Relaxed structures: W6C5

Films of W6C5 with (010) faces were cut to different thicknesses. Each has the bulk's composition, and bare surfaces. The in-plane lattice was held at the bulk's, and all atoms relaxed.

The (010) surface of W6C5 (C2/m), 4.6 Å film, relaxed in PBEsol (VASP):
11
Lattice="5.2458 -0.0001 0 -1.75 4.9684 0 0 0 16.1756" pbc="T T F"
C 0 0 6.527
C 1.748 2.484 6.527
W 3.561 1.334 6.782
W -0.066 3.634 6.782
C 2.623 0 8.088
W 0.892 1.229 8.088
W 2.603 3.74 8.088
W 3.561 1.334 9.393
W -0.066 3.634 9.393
C 0 0 9.649
C 1.748 2.484 9.649

The (010) surface of W6C5 (C2/m), 13.7 Å film, relaxed in PBEsol (VASP):
33
Lattice="5.2458 -0.0001 0 -1.75 4.9684 0 0 0 25.3003" pbc="T T F"
C 0 0 6.527
C 1.748 2.484 6.527
W 3.502 1.262 6.784
W -0.006 3.707 6.784
W 0.787 1.294 8.027
W 2.708 3.675 8.027
C 2.623 0 8.108
W 3.558 1.334 9.53
W -0.062 3.634 9.53
C 0 0 9.579
C 1.748 2.484 9.684
C 2.623 0 11.062
C -0.875 2.484 11.143
W 0.811 1.147 11.216
W 2.685 3.821 11.216
W 3.608 1.183 12.65
C 1.748 2.484 12.65
W -0.112 3.785 12.65
W 0.811 1.147 14.085
W 2.685 3.821 14.085
C 2.623 0 14.239
C -0.875 2.484 14.158
C 1.748 2.484 15.616
C 0 0 15.721
W 3.558 1.334 15.771
W -0.062 3.634 15.771
C 2.623 0 17.193
W 0.787 1.294 17.273
W 2.708 3.675 17.273
W 3.502 1.262 18.516
W -0.006 3.707 18.516
C 0 0 18.774
C 1.748 2.484 18.773
